Relaxed structures: Nb6Mo5Pt

One point defect at a time was put into Nb6Mo5Pt: Mo-on-Nb antisite (next to 6 Mo, 6 Nb and 2 Pt); Mo-on-Nb antisite (next to 7 Mo, 6 Nb and 1 Pt); Nb-on-Mo antisite (site 3 of 3). The perfect cell has 24 atoms. Its lattice was held, and the atoms relaxed.

Nb6Mo5Pt (C2/m), relaxed in r2SCAN:
{"group": "C2/m", "cell": {"a": 7.879, "b": 13.653, "c": 4.55, "beta": 125.27}, "sites": [["Mo", "2c", 0, 0, 0.5], ["Mo", "4g", 0, 0.1672, 0], ["Mo", "4h", 0, 0.337, 0.5], ["Nb", "4i", 0.2419, 0, 0.2421], ["Nb", "8j", 0.2463, 0.1691, 0.7464], ["Pt", "2b", 0, 0.5, 0]]}

Nb6Mo5Pt (C2/m), relaxed in PBEsol:
{"group": "C2/m", "cell": {"a": 7.822, "b": 13.546, "c": 4.517, "beta": 125.27}, "sites": [["Mo", "2c", 0, 0, 0.5], ["Mo", "4g", 0, 0.1673, 0], ["Mo", "4h", 0, 0.3371, 0.5], ["Nb", "4i", 0.2418, 0, 0.242], ["Nb", "8j", 0.2463, 0.1691, 0.7464], ["Pt", "2b", 0, 0.5, 0]]}

A neutral Mo-on-Nb antisite (next to 6 Mo, 6 Nb and 2 Pt) in Nb6Mo5Pt (C2/m), 24-atom cell, relaxed in r2SCAN:
24
Lattice="-2.2748 -3.2165 -6.8267 2.2748 3.2165 -6.8267 4.5497 -6.433 0" pbc="T T T"
Mo 4.546 -6.424 -11.38
Nb 2.277 -4.842 -11.354
Nb 2.273 -1.582 -11.342
Nb 4.552 -4.798 -9.143
Mo 2.278 -3.224 -9.106
Nb -0.002 -1.63 -9.125
Mo 2.273 0.002 -9.056
Mo 2.277 -6.451 -9.026
Mo 2.273 -8.138 -6.827
Pt 0 -6.417 -6.827
Pt 4.55 -6.419 -6.827
Nb 2.276 -4.795 -6.827
Mo -0.018 -3.195 -6.827
Mo 4.568 -3.195 -6.827
Nb 2.278 -1.667 -6.827
Nb 2.272 1.664 -6.827
Mo 2.277 -6.451 -4.628
Mo 2.273 0.002 -4.597
Nb 4.552 -4.798 -4.511
Mo 2.278 -3.224 -4.547
Nb -0.002 -1.63 -4.528
Mo 4.546 -6.424 -2.273
Nb 2.277 -4.842 -2.3
Nb 2.273 -1.582 -2.311

A neutral Mo-on-Nb antisite (next to 6 Mo, 6 Nb and 2 Pt) in Nb6Mo5Pt (C2/m), 24-atom cell, relaxed in PBEsol:
24
Lattice="-2.2584 -3.1927 -6.773 2.2584 3.1927 -6.773 4.5169 -6.3855 0" pbc="T T T"
Mo 4.513 -6.378 -11.287
Nb 2.261 -4.807 -11.266
Nb 2.256 -1.571 -11.254
Nb 4.519 -4.764 -9.069
Nb -0.003 -1.619 -9.052
Mo 2.261 -6.402 -8.955
Mo 2.261 -3.199 -9.038
Mo 2.257 0.003 -8.983
Mo 2.256 -8.077 -6.773
Pt 0.002 -6.37 -6.773
Pt 4.515 -6.373 -6.773
Nb 2.26 -4.756 -6.773
Mo -0.015 -3.174 -6.773
Mo 4.532 -3.174 -6.773
Nb 2.261 -1.653 -6.773
Nb 2.256 1.655 -6.773
Mo 2.261 -6.402 -4.591
Mo 2.257 0.003 -4.563
Nb 4.519 -4.764 -4.477
Mo 2.261 -3.199 -4.509
Nb -0.003 -1.619 -4.494
Mo 4.513 -6.378 -2.259
Nb 2.261 -4.807 -2.28
Nb 2.256 -1.571 -2.292

A neutral Mo-on-Nb antisite (next to 7 Mo, 6 Nb and 1 Pt) in Nb6Mo5Pt (C2/m), 24-atom cell, relaxed in r2SCAN:
24
Lattice="-2.2748 -3.2165 -6.8267 2.2748 3.2165 -6.8267 4.5497 -6.433 0" pbc="T T T"
Mo 0.002 -0.003 -11.367
Nb 2.272 -4.847 -11.345
Nb 2.277 -1.581 -11.341
Mo 2.252 -6.425 -9.052
Nb 4.548 -4.799 -9.138
Mo 2.255 -3.227 -9.111
Nb 0 -1.642 -9.134
Mo 2.297 0.011 -9.052
Nb 2.279 -8.096 -6.826
Nb 2.263 -4.778 -6.836
Mo 0.002 -3.232 -6.842
Mo 4.547 -3.216 -6.833
Nb 2.272 -1.665 -6.826
Pt 0.003 -0.001 -6.829
Pt 4.547 -0.001 -6.826
Nb 2.284 1.66 -6.835
Mo 2.275 -6.426 -4.593
Mo 2.275 -0.012 -4.582
Nb 4.548 -4.798 -4.518
Mo 2.273 -3.202 -4.527
Nb 0.003 -1.63 -4.51
Nb 2.275 -4.838 -2.304
Mo 2.278 -1.572 -2.333
Mo 0.02 -0.009 -2.283

A neutral Mo-on-Nb antisite (next to 7 Mo, 6 Nb and 1 Pt) in Nb6Mo5Pt (C2/m), 24-atom cell, relaxed in PBEsol:
24
Lattice="-2.2584 -3.1927 -6.773 2.2584 3.1927 -6.773 4.5169 -6.3855 0" pbc="T T T"
Nb 2.255 -4.812 -11.256
Nb 2.26 -1.571 -11.254
Mo 0.002 -0.003 -11.276
Nb 4.515 -4.764 -9.064
Nb 0 -1.63 -9.061
Mo 2.238 -6.379 -8.979
Mo 2.241 -3.202 -9.042
Mo 2.279 0.009 -8.979
Nb 2.263 -8.036 -6.772
Nb 2.248 -4.741 -6.782
Mo 0.002 -3.207 -6.787
Mo 4.515 -3.193 -6.779
Nb 2.256 -1.653 -6.772
Pt 0.003 -0.001 -6.774
Pt 4.514 0 -6.773
Nb 2.268 1.649 -6.781
Mo 2.258 -6.38 -4.559
Nb 4.515 -4.763 -4.484
Mo 2.256 -3.18 -4.49
Nb 0.004 -1.618 -4.475
Mo 2.259 -0.01 -4.55
Nb 2.258 -4.803 -2.285
Mo 2.261 -1.561 -2.313
Mo 0.018 -0.008 -2.267

A neutral Nb-on-Mo antisite (site 3 of 3) in Nb6Mo5Pt (C2/m), 24-atom cell, relaxed in r2SCAN:
24
Lattice="-2.2748 -3.2165 -6.8267 2.2748 3.2165 -6.8267 4.5497 -6.433 0" pbc="T T T"
Nb 2.273 -4.837 -11.359
Nb 2.272 -1.583 -11.352
Mo 0.002 0 -11.375
Nb 4.569 -4.792 -9.138
Mo 2.275 -3.214 -9.113
Nb 0.021 -1.641 -9.135
Mo 2.275 0 -9.056
Nb 2.275 -6.433 -9.045
Nb 2.275 -8.11 -6.806
Nb 2.274 -4.756 -6.806
Mo 0 -3.217 -6.824
Mo 4.55 -3.217 -6.825
Nb 2.275 -1.651 -6.823
Pt 0.003 -0.001 -6.827
Pt 4.547 0.001 -6.827
Nb 2.275 1.651 -6.823
Mo 2.275 -6.433 -4.598
Mo 2.275 0 -4.601
Nb 4.551 -4.812 -4.532
Mo 2.273 -3.216 -4.548
Nb 0.003 -1.634 -4.525
Nb 2.255 -4.858 -2.311
Nb 2.254 -1.575 -2.308
Mo 0 -0.002 -2.286

A neutral Nb-on-Mo antisite (site 3 of 3) in Nb6Mo5Pt (C2/m), 24-atom cell, relaxed in PBEsol:
24
Lattice="-2.2584 -3.1927 -6.773 2.2584 3.1927 -6.773 4.5169 -6.3855 0" pbc="T T T"
Nb 2.257 -4.803 -11.269
Nb 2.256 -1.571 -11.263
Mo 0.002 0 -11.283
Nb 4.534 -4.757 -9.064
Nb 0.019 -1.628 -9.062
Nb 2.258 -6.385 -8.972
Mo 2.259 -3.19 -9.043
Mo 2.258 0 -8.983
Nb 2.259 -8.049 -6.754
Nb 2.258 -4.722 -6.754
Mo 0 -3.193 -6.771
Mo 4.517 -3.193 -6.772
Nb 2.259 -1.641 -6.77
Pt 0.003 -0.001 -6.773
Pt 4.514 0.001 -6.773
Nb 2.258 1.641 -6.77
Mo 2.258 -6.385 -4.564
Mo 2.258 0 -4.566
Nb 4.518 -4.776 -4.496
Mo 2.256 -3.193 -4.51
Nb 0.002 -1.622 -4.49
Nb 2.241 -4.821 -2.291
Nb 2.24 -1.565 -2.289
Mo 0 -0.003 -2.27
